Relaxed structures from a DFT study of interstitial Zn in C (Fd-3m)

They can include metastable forms, forms that only their symmetry keeps from distorting, and reference structures, such as a clean host or a free molecule. Many lattices were held, and may come from another functional.

A supercell with the defect (64 C and 1 Zn atoms, charge +2), relaxed in r2SCAN:
65
Lattice="0 0 7.1222 0 -7.1222 0 7.1222 0 0" pbc="T T T"
C 3.989 -3.099 0.448
C 2.242 -1.352 0.448
C 3.975 -6.691 0.459
C 2.257 -4.883 0.459
C 0.459 -3.085 0.459
C 5.773 -1.366 0.459
C 0.561 -6.793 0.561
C 5.671 -4.781 0.561
C 1.335 -4.006 1.335
C 3.116 -2.226 1.336
C 4.897 -0.445 1.335
C 3.116 -5.787 1.353
C 4.844 -3.954 1.388
C 6.677 -2.226 1.353
C 1.388 -0.498 1.388
C 6.677 -5.787 1.483
C 2.242 -6.68 2.242
C 3.989 -4.893 2.242
C 2.226 -3.115 2.226
C 5.783 -3.099 2.242
C 0.448 -1.352 2.242
C 4.006 -1.336 2.226
C 5.773 -6.691 2.257
C 0.459 -4.883 2.257
C 1.354 -5.787 3.116
C 4.878 -5.787 3.116
C 3.116 -4.006 3.116
C 6.677 -3.988 3.116
C 1.336 -2.226 3.116
C 4.896 -2.226 3.116
C 6.677 -0.463 3.116
C 3.116 -0.445 3.116
C 0.459 -6.691 3.975
C 3.989 -6.68 3.989
C 2.242 -4.893 3.989
C 5.773 -4.883 3.975
C 0.448 -3.099 3.989
C 4.006 -3.115 4.006
C 5.783 -1.352 3.989
C 2.226 -1.336 4.006
C 6.677 -5.787 4.749
C 1.388 -3.953 4.844
C 4.844 -0.498 4.844
C 3.116 -5.787 4.878
C 4.896 -4.006 4.896
C 3.116 -2.226 4.896
C 6.677 -2.226 4.878
C 1.335 -0.445 4.896
C 5.671 -6.793 5.671
C 0.561 -4.781 5.671
C 2.257 -6.691 5.773
C 3.975 -4.883 5.773
C 2.242 -3.099 5.783
C 5.773 -3.085 5.773
C 0.459 -1.366 5.773
C 3.989 -1.352 5.783
C 1.483 -5.787 6.677
C 4.749 -5.787 6.677
Zn 6.677 -5.787 6.677
C 3.116 -3.988 6.677
C 6.677 -3.858 6.677
C 1.354 -2.226 6.677
C 4.878 -2.226 6.677
C 6.677 -0.593 6.677
C 3.116 -0.463 6.677

A supercell with the defect (216 C and 1 Zn atoms, charge +2), relaxed in r2SCAN:
217
Lattice="0 0 10.6834 0 -10.6834 0 10.6834 0 0" pbc="T T T"
C 4.016 -10.242 0.449
C 5.777 -8.453 0.449
C 4.014 -6.668 0.447
C 2.235 -4.889 0.446
C 5.78 -4.89 0.447
C 9.344 -4.887 0.449
C 0.45 -3.125 0.449
C 4.013 -3.122 0.447
C 7.558 -3.123 0.447
C 2.254 -1.363 0.45
C 5.78 -1.345 0.446
C 7.524 -10.253 0.46
C 2.269 -8.443 0.459
C 0.46 -6.633 0.46
C 7.539 -6.649 0.451
C 9.334 -1.379 0.459
C 0.567 -10.359 0.56
C 9.225 -8.334 0.568
C 1.338 -7.564 1.338
C 4.895 -7.562 1.34
C 3.119 -5.784 1.337
C 6.662 -5.771 1.341
C 1.34 -4.008 1.34
C 4.896 -4.006 1.337
C 8.453 -4.004 1.34
C 3.131 -2.24 1.34
C 6.674 -2.229 1.337
C 4.898 -0.45 1.34
C 8.455 -0.448 1.338
C 3.137 -9.35 1.35
C 6.655 -9.345 1.351
C 8.395 -7.504 1.398
C 10.236 -5.765 1.351
C 10.241 -2.247 1.35
C 1.396 -0.505 1.395
C 10.236 -9.346 1.494
C 5.779 -10.24 2.235
C 4.014 -8.456 2.235
C 2.229 -6.674 2.229
C 5.78 -6.672 2.231
C 0.447 -4.889 2.235
C 4.007 -4.896 2.228
C 7.562 -4.89 2.231
C 2.231 -3.122 2.23
C 5.786 -3.117 2.228
C 9.347 -3.123 2.235
C 4.013 -1.341 2.23
C 7.564 -1.339 2.229
C 9.333 -10.253 2.269
C 2.253 -10.244 2.252
C 7.539 -8.452 2.254
C 0.46 -8.442 2.269
C 9.342 -6.649 2.254
C 0.451 -1.362 2.252
C 1.351 -9.35 3.137
C 4.896 -9.348 3.124
C 8.442 -9.345 3.138
C 3.119 -7.566 3.119
C 6.662 -7.562 3.131
C 10.236 -7.551 3.138
C 1.337 -5.783 3.119
C 4.894 -5.784 3.119
C 8.452 -5.771 3.131
C 3.119 -4.008 3.119
C 6.674 -4.004 3.119
C 10.238 -4.006 3.124
C 1.34 -2.24 3.13
C 4.899 -2.228 3.119
C 8.456 -2.229 3.119
C 10.24 -0.46 3.137
C 3.131 -0.45 3.13
C 6.674 -0.446 3.119
C 0.449 -10.242 4.015
C 4.013 -10.24 4.012
C 7.558 -10.24 4.014
C 2.235 -8.456 4.013
C 5.78 -8.456 4.013
C 9.344 -8.453 4.016
C 0.447 -6.668 4.014
C 4.007 -6.674 4.007
C 7.562 -6.672 4.013
C 2.229 -4.896 4.007
C 5.785 -4.895 4.008
C 9.346 -4.89 4.013
C 0.448 -3.122 4.012
C 4.008 -3.118 4.007
C 7.565 -3.117 4.007
C 2.231 -1.341 4.012
C 5.786 -1.338 4.007
C 9.347 -1.345 4.013
C 3.124 -9.348 4.896
C 6.669 -9.348 4.897
C 10.238 -9.348 4.896
C 1.34 -7.563 4.895
C 4.896 -7.565 4.897
C 8.453 -7.562 4.898
C 3.119 -5.784 4.894
C 6.674 -5.784 4.899
C 10.238 -5.778 4.897
C 1.337 -4.006 4.896
C 4.897 -4.006 4.897
C 8.456 -4.006 4.897
C 3.119 -2.228 4.898
C 6.675 -2.228 4.894
C 10.238 -2.234 4.896
C 1.34 -0.45 4.898
C 4.897 -0.447 4.896
C 8.453 -0.45 4.895
C 2.236 -10.24 5.779
C 5.781 -10.24 5.78
C 9.344 -10.242 5.777
C 0.45 -8.454 5.777
C 4.013 -8.456 5.78
C 7.558 -8.456 5.78
C 2.231 -6.672 5.781
C 5.786 -6.674 5.786
C 9.347 -6.668 5.78
C 0.448 -4.891 5.78
C 4.008 -4.895 5.785
C 7.565 -4.896 5.786
C 2.229 -3.117 5.785
C 5.786 -3.118 5.785
C 9.346 -3.122 5.78
C 0.447 -1.345 5.779
C 4.008 -1.339 5.785
C 7.563 -1.341 5.781
C 8.443 -9.35 6.656
C 1.351 -9.346 6.655
C 4.897 -9.348 6.669
C 3.131 -7.562 6.662
C 6.674 -7.566 6.674
C 10.241 -7.552 6.656
C 1.34 -5.772 6.662
C 4.899 -5.784 6.674
C 8.456 -5.784 6.674
C 3.119 -4.004 6.674
C 6.675 -4.008 6.674
C 10.238 -4.006 6.669
C 1.337 -2.229 6.673
C 4.895 -2.228 6.674
C 8.453 -2.24 6.662
C 6.663 -0.45 6.662
C 10.237 -0.461 6.655
C 3.12 -0.447 6.673
C 0.462 -10.254 7.523
C 7.541 -10.244 7.54
C 2.254 -8.453 7.539
C 9.334 -8.443 7.524
C 0.451 -6.65 7.54
C 9.343 -1.363 7.539
C 4.014 -10.24 7.557
C 5.78 -8.456 7.558
C 4.013 -6.672 7.562
C 7.564 -6.674 7.564
C 2.231 -4.891 7.562
C 5.786 -4.896 7.564
C 9.347 -4.889 7.558
C 0.447 -3.124 7.557
C 4.008 -3.117 7.564
C 7.563 -3.122 7.562
C 2.23 -1.34 7.563
C 5.781 -1.341 7.562
C 10.24 -9.35 8.301
C 3.138 -9.346 8.442
C 6.656 -9.35 8.442
C 1.396 -7.508 8.397
C 10.24 -5.766 8.442
C 10.237 -2.247 8.442
C 8.398 -0.506 8.397
C 4.898 -7.563 8.453
C 8.455 -7.564 8.455
C 3.131 -5.772 8.453
C 6.674 -5.783 8.457
C 1.34 -4.005 8.453
C 4.897 -4.006 8.456
C 8.453 -4.008 8.453
C 3.12 -2.229 8.456
C 6.663 -2.24 8.453
C 1.34 -0.449 8.453
C 4.896 -0.45 8.453
C 9.233 -10.36 9.226
C 0.567 -8.343 9.227
C 2.27 -10.254 9.332
C 5.778 -10.242 9.344
C 4.016 -8.454 9.344
C 7.524 -8.442 9.333
C 2.253 -6.65 9.342
C 5.779 -6.668 9.346
C 9.333 -6.633 9.333
C 0.449 -4.887 9.344
C 4.013 -4.891 9.346
C 7.558 -4.889 9.346
C 2.236 -3.124 9.346
C 5.781 -3.122 9.346
C 9.344 -3.125 9.344
C 0.462 -1.38 9.332
C 7.541 -1.362 9.342
C 4.014 -1.345 9.346
C 1.492 -9.35 10.236
C 4.897 -9.348 10.238
C 8.299 -9.346 10.24
Zn 10.234 -9.343 10.242
C 3.137 -7.552 10.236
C 6.655 -7.551 10.241
C 10.236 -7.409 10.24
C 1.351 -5.766 10.236
C 4.896 -5.778 10.238
C 8.442 -5.765 10.241
C 3.124 -4.006 10.238
C 6.669 -4.006 10.238
C 10.238 -4.006 10.238
C 1.351 -2.247 10.24
C 4.897 -2.234 10.238
C 8.443 -2.247 10.236
C 10.24 -0.602 10.236
C 3.138 -0.461 10.24
C 6.656 -0.46 10.236

A supercell with the defect (64 C and 1 Zn atoms, charge +2), relaxed in HSE06 with r2SCAN's correction to the forces for the k-mesh:
65
Lattice="0 0 7.0868 0 -7.0868 0 7.0868 0 0" pbc="T T T"
C 3.971 -3.085 0.445
C 2.233 -1.346 0.445
C 3.956 -6.659 0.456
C 2.247 -4.858 0.456
C 0.459 -3.07 0.456
C 5.745 -1.361 0.456
C 0.559 -6.759 0.556
C 5.645 -4.759 0.556
C 3.1 -5.757 1.347
C 1.329 -3.985 1.329
C 3.1 -2.214 1.33
C 6.644 -2.214 1.347
C 4.872 -0.442 1.329
C 4.818 -3.932 1.383
C 1.382 -0.496 1.383
C 6.643 -5.757 1.474
C 5.745 -6.659 2.244
C 2.233 -6.648 2.23
C 0.459 -4.858 2.244
C 3.971 -4.869 2.23
C 2.217 -3.1 2.214
C 5.756 -3.085 2.23
C 0.448 -1.346 2.23
C 3.987 -1.33 2.214
C 1.346 -5.757 3.101
C 4.854 -5.757 3.101
C 3.1 -3.985 3.101
C 6.644 -3.967 3.101
C 1.329 -2.214 3.101
C 4.871 -2.214 3.101
C 6.643 -0.46 3.101
C 3.1 -0.443 3.101
C 0.459 -6.659 3.954
C 3.971 -6.648 3.968
C 2.233 -4.869 3.968
C 5.745 -4.858 3.954
C 0.448 -3.084 3.968
C 3.987 -3.1 3.984
C 2.217 -1.33 3.984
C 5.756 -1.346 3.968
C 6.643 -5.757 4.727
C 1.382 -3.931 4.819
C 4.818 -0.496 4.819
C 3.1 -5.757 4.855
C 4.872 -3.985 4.872
C 3.1 -2.214 4.872
C 6.643 -2.214 4.855
C 1.329 -0.442 4.872
C 5.645 -6.759 5.642
C 0.559 -4.758 5.642
C 2.247 -6.659 5.742
C 3.956 -4.858 5.742
C 5.745 -3.07 5.742
C 0.459 -1.361 5.742
C 2.233 -3.085 5.753
C 3.971 -1.346 5.753
C 1.474 -5.757 6.644
C 4.727 -5.757 6.644
Zn 6.645 -5.758 6.643
C 3.1 -3.967 6.644
C 6.644 -3.84 6.644
C 1.346 -2.214 6.644
C 4.854 -2.214 6.644
C 6.643 -0.587 6.644
C 3.1 -0.46 6.644

A supercell with the defect (64 C and 1 Zn atoms, charge +2), relaxed in PBEsol with r2SCAN's correction to the forces for the k-mesh:
65
Lattice="0 0 7.1099 0 -7.1099 0 7.1099 0 0" pbc="T T T"
C 3.984 -3.094 0.446
C 2.24 -1.351 0.446
C 3.97 -6.681 0.458
C 2.254 -4.874 0.458
C 0.46 -3.08 0.458
C 5.764 -1.365 0.458
C 0.563 -6.783 0.559
C 5.662 -4.772 0.56
C 1.333 -3.998 1.334
C 3.11 -2.221 1.334
C 4.887 -0.444 1.334
C 3.11 -5.776 1.352
C 4.833 -3.943 1.388
C 6.665 -2.221 1.352
C 1.387 -0.498 1.388
C 6.665 -5.775 1.481
C 2.24 -6.67 2.237
C 3.984 -4.886 2.238
C 2.224 -3.111 2.221
C 5.775 -3.094 2.238
C 0.449 -1.351 2.237
C 4 -1.335 2.221
C 5.763 -6.681 2.252
C 0.46 -4.874 2.252
C 1.351 -5.776 3.111
C 4.869 -5.776 3.111
C 3.11 -3.997 3.111
C 6.665 -3.98 3.111
C 1.334 -2.221 3.111
C 4.887 -2.221 3.111
C 6.665 -0.462 3.111
C 3.11 -0.444 3.111
C 0.46 -6.681 3.967
C 3.984 -6.67 3.981
C 2.24 -4.886 3.981
C 5.764 -4.874 3.967
C 0.449 -3.094 3.981
C 4 -3.111 3.997
C 5.775 -1.351 3.981
C 2.224 -1.335 3.997
C 6.665 -5.776 4.741
C 1.387 -3.944 4.834
C 4.833 -0.498 4.834
C 3.11 -5.776 4.87
C 4.887 -3.998 4.888
C 3.11 -2.221 4.887
C 6.665 -2.221 4.87
C 1.333 -0.444 4.888
C 5.662 -6.783 5.659
C 0.563 -4.773 5.659
C 2.255 -6.681 5.761
C 3.97 -4.874 5.761
C 2.24 -3.094 5.772
C 5.763 -3.08 5.761
C 0.46 -1.365 5.761
C 3.984 -1.351 5.772
C 1.48 -5.776 6.666
C 4.74 -5.776 6.666
Zn 6.666 -5.776 6.665
C 3.11 -3.98 6.666
C 6.665 -3.851 6.666
C 1.351 -2.221 6.666
C 4.869 -2.221 6.666
C 6.665 -0.591 6.666
C 3.11 -0.462 6.666
